Relaxed structures: Ca2ZrTiO6

In Ca2ZrTiO6, every Ca atom was replaced by Sr or Pb. Each began in the structure of Ca2ZrTiO6, and the atoms and the lattice relaxed within its symmetry.

Pb2ZrTiO6 (P4/mmm), held on the lattice of Ca2ZrTiO6, relaxed in PBE (VASP):
{"group": "P4/mmm", "cell": {"a": 4.035, "c": 8.002}, "sites": [["O", "2e", 0, 0.5, 0.5], ["O", "2f", 0, 0.5, 0], ["O", "2g", 0, 0, 0.2378], ["Pb", "2h", 0.5, 0.5, 0.2372], ["Ti", "1a", 0, 0, 0], ["Zr", "1b", 0, 0, 0.5]]}
